Computed properties of Nb2CoNi5 (C222)

Nb2CoNi5 was built from NbAl3 (I4/mmm) by replacing Al by Co, then replacing 83.3% of the Co by Ni in an ordered pattern.

r2SCAN: meta-GGA DFT, gave the structure
PBEsol: plane-wave DFT, relaxed for itself
MACE-MPA-0: machine-learned potential, relaxed for itself

Computing times, on virtual CPUs of a shared AMD EPYC server
Method | k-points | One run
r2SCAN | 9×9×7 | 3 min on 1 CPU
PBEsol | 9×9×7 | 70 s on 1 CPU
MACE-MPA-0 | n/a | under 1 s on 1 CPU
One run is the wall time to compute the 8-atom cell from scratch, at fixed geometry with those k-points, plus any analysis of its bands, orbitals and charges, which differs between methods.

The properties listed below are for a state with no moment on Co or Ni. The density of states is a broadened average over interpolated bands, and can be 20% or more from the value at the Fermi level itself.

The crystal is orthorhombic (C222). Its primitive cell in POSCAR format:
Nb2CoNi5
1.0
-1.814 -1.814 -3.6497
1.814 1.814 -3.6497
3.6297 -3.6297 0
Ni Co Nb
5 1 2
Direct
0.5 0.5 0.9975
0 0 0.5025
0 0.5 0.25
0.5 0 0.75
0 0.5 0.75
0.5 0 0.25
0 0 0.0045
0.5 0.5 0.4955

Property | r2SCAN | PBEsol | MACE-MPA-0
Formation energy (eV/atom) | −0.206 | −0.283 | −0.248
Volume per atom (Å³) | 12.02 | 11.88 | 12.50
Bulk modulus (GPa) | n/a | 238 | 225
Density of states within 0.4 eV of E_F (states/eV per atom) | 0.75 | 0.83 | n/a
Shear modulus (GPa) | n/a | 99 | 105
Debye temperature from elasticity (K) | n/a | 473 | 492

It has no band gap in r2SCAN, and the states at the Fermi level are mainly Ni d and Co d.

At 0 K, r2SCAN finds no imaginary vibration at the zone centre. Its r2SCAN energy of mixing from NbCo3 and NbNi3 in the I4/mmm structure is +21 meV/atom.